Relaxed structures from a DFT study of H on As's site in AlAs (F-43m); H relaxed off the site

They can include metastable forms, forms that only their symmetry keeps from distorting, and reference structures, such as a clean host or a free molecule. Many lattices were held, and may come from another functional.

A supercell with the defect (32 Al, 31 As and 1 H atoms, charge +2), relaxed in r2SCAN:
64
Lattice="0 11.3537 0 -11.3537 0 0 0 0 11.3537" pbc="T T T"
Al -5.686 0.033 -0.001
Al -2.868 2.845 0.009
Al -8.531 8.46 0.014
Al -8.639 2.947 0.123
As -4.259 1.417 1.42
H -9.936 2.364 1.42
As -1.414 4.267 1.375
As -9.936 7.059 1.42
As -4.26 7.059 1.42
As -7.07 9.893 1.385
As -7.105 4.267 1.465
As -1.449 9.893 1.455
Al -11.232 2.947 2.716
Al -2.831 0.033 2.838
Al -5.649 2.845 2.829
Al -2.826 5.661 2.847
Al -11.34 8.46 2.823
Al -8.481 5.717 2.873
Al -5.627 8.494 2.857
Al -8.194 11.025 3.161
As -1.302 1.449 4.139
As -7.071 1.453 4.285
As -9.891 4.267 4.251
As -4.25 4.25 4.26
As -7.068 7.118 4.289
As -1.42 7.09 4.257
As -9.971 9.893 4.287
As -4.235 9.954 4.258
Al -2.791 2.835 5.628
Al -0.001 0.033 5.668
Al -8.525 2.845 5.705
Al -5.662 5.668 5.692
Al -0.01 5.661 5.663
Al -8.497 8.493 5.727
Al -2.838 8.512 5.675
Al -5.645 11.345 5.71
As -9.936 1.417 7.097
As -4.259 1.452 7.097
As -7.096 4.25 7.107
As -1.423 4.25 7.087
As -9.936 7.059 7.097
As -4.259 7.102 7.097
As -7.098 9.954 7.121
As -1.421 9.954 7.072
Al -8.516 0.033 8.524
Al -11.346 2.845 8.486
Al -8.508 5.661 8.529
Al -2.855 5.668 8.499
Al -5.679 8.513 8.517
Al -0.02 8.493 8.465
Al -2.873 11.345 8.482
Al -5.726 2.835 8.563
As -1.447 1.453 9.909
As -9.981 4.267 9.942
As -4.269 4.25 9.934
As -7.099 7.09 9.936
As -1.451 7.118 9.905
As -9.902 9.893 9.907
As -4.284 9.954 9.935
As -7.217 1.449 10.055
Al -0.324 11.025 11.031
Al -5.691 5.661 11.345
Al -0.036 5.717 11.318
Al -2.89 8.494 11.335

A supercell with the defect (108 Al, 107 As and 1 H atoms, charge +2), relaxed in r2SCAN:
216
Lattice="0 17.0306 0 -17.0306 0 0 0 0 17.0306" pbc="T T T"
Al -11.35 0.034 0.007
Al -8.51 2.845 -0.001
Al -2.875 2.849 0.008
Al -14.192 8.522 -0.001
Al -8.521 8.507 -0.001
Al -11.35 11.344 -0.002
Al -14.206 14.125 0.014
Al -8.521 14.203 -0.001
Al -14.314 2.956 0.122
As -9.922 1.42 1.425
As -4.271 1.419 1.413
H -15.614 2.378 1.421
As -7.096 4.259 1.419
As -1.412 4.277 1.371
As -15.612 7.107 1.419
As -9.941 7.088 1.425
As -4.253 7.089 1.412
As -12.765 9.929 1.42
As -7.097 9.922 1.419
As -1.428 9.929 1.419
As -15.612 12.723 1.42
As -9.919 12.758 1.412
As -4.275 12.757 1.427
As -12.747 15.568 1.387
As -7.097 15.612 1.42
As -12.781 4.276 1.466
As -1.446 15.566 1.452
Al -16.909 2.959 2.717
Al -8.503 -0.002 2.846
Al -2.842 0.033 2.831
Al -11.318 2.85 2.829
Al -5.682 2.844 2.839
Al -8.511 5.679 2.84
Al -2.834 5.682 2.84
Al -11.335 8.527 2.844
Al -5.673 8.507 2.839
Al -0.001 8.522 2.839
Al -8.496 11.349 2.846
Al -2.844 11.343 2.84
Al -17.018 14.124 2.826
Al -5.672 14.202 2.839
Al -14.168 5.741 2.862
Al -14.178 11.326 2.853
Al -11.313 14.147 2.86
Al -13.865 16.698 3.167
As -1.287 1.442 4.125
As -4.242 4.25 4.244
As -4.239 15.627 4.249
As -7.091 1.42 4.26
As -12.744 1.454 4.286
As -15.564 4.277 4.25
As -9.93 4.262 4.266
As -12.751 7.129 4.28
As -7.089 7.088 4.26
As -1.414 7.096 4.252
As -15.612 9.929 4.266
As -9.918 9.938 4.265
As -4.259 9.928 4.259
As -12.765 12.757 4.267
As -7.084 12.78 4.26
As -1.425 12.765 4.263
As -15.645 15.566 4.285
As -9.926 15.608 4.262
Al -2.775 2.839 5.613
Al -17.024 0.033 5.68
Al -5.665 0.006 5.675
Al -14.2 2.849 5.713
Al -8.505 2.841 5.679
Al -11.345 5.687 5.685
Al -5.666 5.67 5.676
Al -0.002 5.682 5.672
Al -14.186 8.527 5.695
Al -8.504 8.511 5.683
Al -2.839 8.511 5.677
Al -11.337 11.344 5.695
Al -0.002 11.343 5.682
Al -5.672 11.353 5.679
Al -14.172 14.146 5.719
Al -8.501 14.189 5.688
Al -2.837 14.2 5.675
Al -11.316 17.014 5.716
As -15.606 1.419 7.109
As -9.922 1.428 7.109
As -4.215 1.431 7.053
As -1.406 4.25 7.08
As -12.764 4.262 7.101
As -7.089 4.256 7.095
As -15.605 7.089 7.091
As -9.926 7.096 7.105
As -4.255 7.091 7.093
As -12.766 9.938 7.114
As -7.091 9.936 7.098
As -1.421 9.928 7.097
As -15.62 12.757 7.113
As -9.927 12.776 7.105
As -4.253 12.779 7.091
As -12.77 15.607 7.105
As -7.086 15.62 7.096
As -1.411 15.627 7.077
Al -2.837 0.007 8.503
Al -11.351 2.841 8.525
Al -5.659 2.835 8.497
Al -0.001 2.844 8.521
Al -14.19 5.679 8.52
Al -8.51 5.673 8.521
Al -2.838 5.669 8.504
Al -11.348 8.511 8.527
Al -5.676 8.512 8.514
Al -0.001 8.507 8.511
Al -14.185 11.349 8.535
Al -8.51 11.35 8.521
Al -2.841 11.353 8.51
Al -11.343 14.189 8.53
Al -5.675 14.192 8.514
Al -0.001 14.202 8.51
Al -14.185 17.029 8.528
Al -8.506 17.029 8.525
As -12.771 1.421 9.939
As -7.096 1.43 9.934
As -1.422 1.42 9.929
As -15.612 4.259 9.934
As -9.936 4.256 9.942
As -4.257 4.256 9.927
As -12.772 7.089 9.943
As -7.097 7.096 9.935
As -1.422 7.088 9.927
As -15.611 9.922 9.935
As -9.934 9.936 9.941
As -4.26 9.936 9.929
As -12.772 12.781 9.948
As -7.097 12.777 9.935
As -1.422 12.78 9.922
As -15.612 15.612 9.935
As -9.936 15.62 9.945
As -4.258 15.62 9.925
Al -14.191 2.844 11.348
Al -2.841 2.841 11.343
Al -5.683 5.673 11.348
Al -0.002 5.679 11.349
Al -2.845 8.511 11.341
Al -0.008 11.349 11.334
Al -5.683 11.351 11.348
Al -2.85 14.189 11.34
Al -5.687 17.029 11.344
Al -0.007 17.029 11.341
Al -11.355 0.007 11.366
Al -8.533 2.836 11.371
Al -11.355 5.67 11.364
Al -14.192 8.507 11.359
Al -8.517 8.512 11.355
Al -11.352 11.353 11.36
Al -14.192 14.203 11.359
Al -8.518 14.192 11.356
As -15.618 1.42 12.76
As -9.977 1.431 12.815
As -4.271 1.428 12.76
As -12.786 4.251 12.789
As -7.104 4.256 12.774
As -1.428 4.262 12.769
As -15.618 7.089 12.779
As -9.938 7.092 12.776
As -4.267 7.096 12.764
As -12.773 9.929 12.773
As -7.103 9.936 12.772
As -1.428 9.938 12.756
As -15.604 12.758 12.757
As -9.941 12.779 12.779
As -4.267 12.776 12.765
As -12.782 15.628 12.792
As -7.107 15.62 12.774
As -1.423 15.608 12.765
Al -14.2 0.034 14.188
Al -8.528 0.007 14.193
Al -17.022 2.85 14.156
Al -5.687 2.841 14.189
Al -14.191 5.682 14.197
Al -8.526 5.67 14.193
Al -2.848 5.687 14.183
Al -11.354 8.511 14.191
Al -5.689 8.511 14.186
Al -0.006 8.527 14.173
Al -14.191 11.343 14.188
Al -2.856 11.344 14.175
Al -8.521 11.353 14.191
Al -0.022 14.147 14.151
Al -11.357 14.2 14.195
Al -5.692 14.189 14.182
Al -2.878 17.014 14.154
Al -11.417 2.84 14.255
As -7.101 1.42 15.609
As -1.448 1.454 15.582
As -15.658 4.276 15.619
As -9.95 4.251 15.624
As -4.263 4.262 15.602
As -12.779 7.096 15.617
As -7.105 7.089 15.609
As -1.442 7.129 15.589
As -15.613 9.929 15.603
As -9.936 9.929 15.611
As -4.276 9.938 15.604
As -12.77 12.766 15.608
As -7.11 12.781 15.61
As -1.428 12.757 15.604
As -15.579 15.568 15.585
As -9.954 15.628 15.62
As -4.267 15.607 15.608
As -12.905 1.441 15.743
Al -0.328 16.698 16.703
Al -11.359 5.682 17.028
Al -5.682 5.679 17.028
Al -0.024 5.741 17.006
Al -2.857 8.528 17.024
Al -5.697 11.349 17.023
Al -0.015 11.326 17.016
Al -2.881 14.146 17.01
Al -5.69 17.029 17.024

A supercell with the defect (32 Al, 31 As and 1 H atoms, charge +2), relaxed in HSE06 with r2SCAN's correction to the forces for the k-mesh:
64
Lattice="0 11.3524 0 -11.3524 0 0 0 0 11.3524" pbc="T T T"
Al -5.687 0.034 -0.001
Al -2.869 2.845 0.008
Al -8.531 8.459 0.016
Al -8.638 2.952 0.122
As -4.259 1.416 1.42
H -9.934 2.357 1.418
As -1.414 4.267 1.373
As -9.935 7.056 1.42
As -4.259 7.056 1.42
As -7.066 9.889 1.385
As -7.103 4.268 1.466
As -1.453 9.888 1.455
Al -11.23 2.951 2.715
Al -2.83 0.034 2.839
Al -5.647 2.844 2.829
Al -2.825 5.66 2.846
Al -11.338 8.458 2.822
Al -8.478 5.718 2.875
Al -5.624 8.492 2.855
Al -8.182 11.014 3.172
As -1.3 1.451 4.137
As -7.067 1.453 4.288
As -4.249 4.25 4.26
As -9.889 4.267 4.251
As -7.066 7.12 4.289
As -1.42 7.09 4.257
As -9.971 9.888 4.29
As -4.234 9.953 4.258
Al -2.79 2.834 5.627
Al -0.002 0.034 5.667
Al -8.524 2.844 5.706
Al -5.661 5.668 5.691
Al -0.009 5.66 5.661
Al -8.498 8.492 5.729
Al -2.837 8.512 5.674
Al -5.643 11.345 5.71
As -9.935 1.416 7.096
As -4.259 1.453 7.096
As -7.095 4.25 7.106
As -1.423 4.25 7.086
As -9.936 7.056 7.096
As -4.259 7.102 7.096
As -7.098 9.954 7.121
As -1.421 9.953 7.071
Al -8.515 0.034 8.523
Al -11.345 2.845 8.484
Al -8.506 5.661 8.528
Al -2.855 5.668 8.498
Al -5.679 8.513 8.516
Al -0.018 8.492 8.462
Al -2.873 11.345 8.48
Al -5.726 2.834 8.563
As -1.451 1.453 9.904
As -9.982 4.268 9.94
As -4.269 4.25 9.932
As -7.098 7.09 9.935
As -1.452 7.12 9.903
As -9.9 9.89 9.903
As -4.284 9.953 9.935
As -7.218 1.451 10.055
Al -0.335 11.014 11.019
Al -5.691 5.661 11.343
Al -0.038 5.718 11.315
Al -2.892 8.492 11.335

A supercell with the defect (32 Al, 31 As and 1 H atoms, charge +2), relaxed in PBEsol with r2SCAN's correction to the forces for the k-mesh:
64
Lattice="0 11.3638 0 -11.3638 0 0 0 0 11.3638" pbc="T T T"
Al -2.873 2.849 0.009
Al -8.541 8.464 0.016
Al -8.656 2.941 0.132
As -4.262 1.416 1.421
H -9.946 2.349 1.423
As -1.415 4.271 1.374
As -9.945 7.057 1.421
As -4.264 7.06 1.421
As -7.072 9.9 1.379
As -7.113 4.27 1.466
As -1.456 9.896 1.465
Al -11.233 2.946 2.709
Al -2.832 0.036 2.845
Al -5.652 2.848 2.829
Al -11.349 8.462 2.825
Al -8.484 5.724 2.879
Al -2.827 5.664 2.852
Al -5.631 8.505 2.857
Al -8.198 11.03 3.169
As -1.298 1.458 4.138
As -7.075 1.461 4.29
As -9.898 4.272 4.255
As -4.254 4.254 4.265
As -7.072 7.131 4.295
As -1.424 7.097 4.264
As -9.988 9.896 4.296
As -4.239 9.964 4.262
Al -2.79 2.835 5.63
Al -0.006 0.036 5.672
Al -8.533 2.849 5.713
Al -5.668 5.675 5.697
Al -0.012 5.664 5.667
Al -8.508 8.504 5.735
Al -2.842 8.522 5.682
Al -5.651 11.357 5.713
As -9.945 1.416 7.102
As -4.262 1.457 7.102
As -7.1 4.255 7.113
As -1.425 4.254 7.094
As -9.945 7.06 7.104
As -4.263 7.109 7.103
As -7.104 9.965 7.127
As -1.422 9.964 7.079
Al -8.519 0.037 8.531
Al -11.353 2.848 8.491
Al -8.513 5.664 8.539
Al -2.857 5.675 8.507
Al -5.683 8.522 8.523
Al -0.017 8.505 8.471
Al -2.873 11.357 8.491
Al -5.733 2.834 8.573
As -1.45 1.461 9.914
As -4.274 4.255 9.94
As -7.104 7.099 9.943
As -1.455 7.131 9.912
As -9.903 9.9 9.912
As -4.288 9.964 9.944
As -9.99 4.269 9.952
As -7.227 1.455 10.067
Al -0.329 11.03 11.038
Al -0.04 5.724 11.323
Al -2.895 8.504 11.348
Al -5.691 0.037 11.359
Al -5.7 5.664 11.353
